Relaxed structures: Ag2MnCl5

One point defect at a time was put into Ag2MnCl5: Cl vacancy (site 1 of 5); Mn-on-Ag antisite (4-fold site); O interstitial. The perfect cell has 32 atoms. Its lattice was held, and the atoms relaxed.

Ag2MnCl5 (P1), spin-polarized, relaxed in PBEsol:
32
Lattice="-6.0567 5.2113 -5.6781 6.0676 5.2106 -5.6978 -6.0193 -6.096 -5.5697" pbc="T T T"
Ag -6.024 4.298 -16.914
Cl -5.233 5.234 -14.63
Ag -3.427 1.538 -13.743
Mn -5.748 3.43 -13.287
Cl -5.349 1.622 -11.987
Cl -2.337 7.275 -12.046
Cl -5.539 4.772 -11.509
Ag -3.017 4.741 -11.285
Ag -6.029 -0.913 -11.226
Cl 0.433 8.248 -9.57
Cl -2.579 2.594 -9.511
Cl -2.226 5.677 -9.001
Cl -5.238 0.023 -8.942
Ag -3.433 -3.673 -8.055
Ag -6.483 1.981 -8.104
Ag -0.42 1.98 -8.114
Cl -2.089 -1.59 -7.66
Mn -2.741 3.873 -7.658
Mn 3.321 3.872 -7.668
Cl -5.139 4.063 -7.709
Cl 0.923 4.063 -7.719
Mn -5.753 -1.781 -7.599
Cl -8.152 -1.59 -7.65
Cl -2.342 2.065 -6.358
Cl -5.355 -3.589 -6.299
Cl -2.532 5.214 -5.88
Cl 3.531 5.214 -5.89
Cl -5.544 -0.439 -5.821
Ag -3.023 -0.47 -5.597
Cl 0.428 3.037 -3.882
Cl -2.585 -2.617 -3.823
Cl -2.231 0.466 -3.313

A neutral Mn-on-Ag antisite (4-fold site) in Ag2MnCl5 (P1), 32-atom cell, spin-polarized, relaxed in PBEsol:
32
Lattice="-6.0567 5.2113 -5.6781 6.0676 5.2106 -5.6978 -6.0193 -6.096 -5.5697" pbc="T T T"
Mn -5.764 3.563 -13.374
Cl -5.328 1.587 -12.35
Cl -2.189 7.716 -11.696
Cl -5.644 4.625 -11.359
Ag -6.071 -0.853 -11.284
Ag -3.306 3.66 -11.238
Cl 0.583 8.678 -9.81
Cl -2.39 2.333 -9.354
Cl -2.489 5.469 -9.193
Cl -5.306 0.189 -9.082
Cl -8.197 2.308 -9.11
Cl 0.619 0.34 -8.693
Ag 2.655 7.573 -8.657
Cl -2.123 -1.658 -7.816
Cl -8.278 -1.595 -7.784
Mn -5.908 -1.745 -7.693
Cl -5.254 3.783 -7.659
Mn -2.76 3.788 -7.702
Mn 3.423 3.981 -7.655
Cl 1.031 3.964 -7.619
Mn -6.43 1.693 -7.532
Ag 0.031 1.889 -6.551
Cl 3.814 5.696 -6.276
Cl -4.957 -3.279 -6.166
Cl -2.518 2.105 -6.238
Ag -3.406 -0.556 -6.043
Cl -2.568 5.273 -6.022
Cl -5.846 0.066 -5.858
Ag -5.749 -5.67 -5.607
Cl 0.4 2.925 -4.063
Cl -2.523 0.192 -3.72
Ag 2.544 2.346 -2.729
